Crystal record: Sr2CoGa2O6 (C2/m)

This crystal was modelled from Sr2CoB2O6 (C2/m) by replacing B by Ga.

We optimised the atoms and lattice with plane-wave r2SCAN in VASP, keeping the symmetry. We then ran the hybrid HSE06 (VASP) and PBEsol+SOC (VASP) on the result. For comparison we relaxed it with PBEsol (VASP).

Computing times, on virtual CPUs of a shared Intel Xeon server
Method | k-points | One run
r2SCAN (VASP) | 7×7×6 | not given
PBEsol (VASP) | 7×7×6 | not given
PBEsol+SOC (VASP) | 7×7×6 | not given
OFR2 (VASP) | 7×7×6 | not given
HSE06 (VASP) | 4×4×3 | not given
PBEsol+DMFT (w2dynamics) | 8×8×6 | 13 min on 8 CPUs
One run is the wall time to compute the 11-atom cell from scratch, at fixed geometry with those k-points, plus any analysis of its bands, orbitals and charges, which differs between methods. DMFT's k-points and times are for primitive cells, which can have fewer atoms, and one run covers its bands and all the iterations of its loop.

A machine-learned potential finds that this structure, once disturbed, distorts and gains at least 141 meV per atom. The spins were started parallel, and another order may lie lower.

Monoclinic, C2/m (No. 12), with a = 9.518 Å, b = 5.822 Å, c = 6.059 Å, β = 114.9°
Ga 4i (0.435, 0, 0.229)
O 4i (0.231, 0, 0.087), 8j (0.053, 0.247, 0.293)
Co 2a (0, 0, 0)
Sr 4i (0.199, 0, 0.654)

Sr has 7 O at 2.50 to 2.93 Å; Ga has 3 O at 1.76 to 1.79 Å; Co has 6 O at 2.04 to 2.17 Å.

Property | r2SCAN | HSE06 | PBEsol | PBEsol+SOC
Band gap (eV) | 0.95 | 2.70 | 0.05 | 0.18
Formation energy (eV/atom) | −2.106 | n/a | −1.878 | n/a
Spin moment per atom (μB) | 0.27 | 0.27 | 0.27 | 0.27
Volume per atom (Å³) | 13.85 | n/a | 13.54 | n/a
Harmonic-mean electron mass (m_e) | 0.390 | n/a | n/a | n/a

In r2SCAN the valence edge is mainly Co d. Dynamical mean-field theory (PBEsol+DMFT in w2dynamics; U = 8.1 eV and J = 0.88 eV on Co d; a static U of 8 eV on O p) describes the paramagnet at 600 K. Such results depend on U and J, and a gap is typically 0.6 eV off. The paramagnet is an insulator, whose states are 90% Co d just below the gap and 2% just above. It has a gap of about 1.9 eV and unscreened d moments of up to 2.9 μB.

At 0 K, the machine-learned potential PET-OMat-S finds it unstable against strain.